Relaxed structures: Ge4S7Se

The amount of P in Ge4S7Se was varied, by putting it in place of one S atom (site 2 of 7) in cells of 48 and 12 atoms. In each cell the atoms and the lattice relaxed.

P substituting for S (site 2 of 7) in Ge4S7Se (P3m1), 3.57% P, spin-polarized, relaxed in PBE+D3(BJ) (GPAW):
{"group": "P3m1", "cell": {"a": 6.856, "c": 23.074}, "sites": [["Ge", "1b", "1/3", "2/3", 0.2535], ["Ge", "1b", "1/3", "2/3", 0.5013], ["Ge", "1b", "1/3", "2/3", 0.7492], ["Ge", "1b", "1/3", "2/3", 0.9939], ["Ge", "3d", 0.3274, 0.1637, 0.7491], ["Ge", "3d", 0.3334, 0.1667, 0.2536], ["Ge", "3d", 0.3334, 0.1667, 0.9935], ["Ge", "3d", 0.3335, 0.1667, 0.5009], ["P", "1a", 0, 0, 0.8127], ["S", "1a", 0, 0, 0.3137], ["S", "1a", 0, 0, 0.5612], ["S", "1c", "2/3", "1/3", 0.1931], ["S", "1c", "2/3", "1/3", 0.4404], ["S", "1c", "2/3", "1/3", 0.6907], ["S", "1c", "2/3", "1/3", 0.9334], ["S", "3d", 0.0004, 0.5002, 0.3137], ["S", "3d", 0.0032, 0.5016, 0.8101], ["S", "3d", 0.1667, 0.3334, 0.193], ["S", "3d", 0.1669, 0.3337, 0.4407], ["S", "3d", 0.1672, 0.3343, 0.9334], ["S", "3d", 0.1699, 0.3398, 0.687], ["S", "3d", 0.5004, 0.0008, 0.5612], ["Se", "1a", 0, 0, 0.0621], ["Se", "3d", 0.5002, 0.0004, 0.0622]]}

P substituting for S (site 2 of 7) in Ge4S7Se (P3m1), 14.3% P, relaxed in PBE+D3(BJ) (GPAW):
12
Lattice="-1.7013 2.9467 0 -1.7013 -2.9467 0 0 0 23.3949" pbc="T T T"
Se 0 0 1.498
S -1.701 -0.982 4.548
Ge -1.701 0.982 5.952
S 0 0 7.347
S -1.701 -0.982 10.301
Ge -1.701 0.982 11.7
S 0 0 13.096
S -1.701 -0.982 15.993
Ge -1.701 0.982 17.424
P 0 0 19.026
S -1.701 -0.982 21.892
Ge -1.701 0.982 23.288
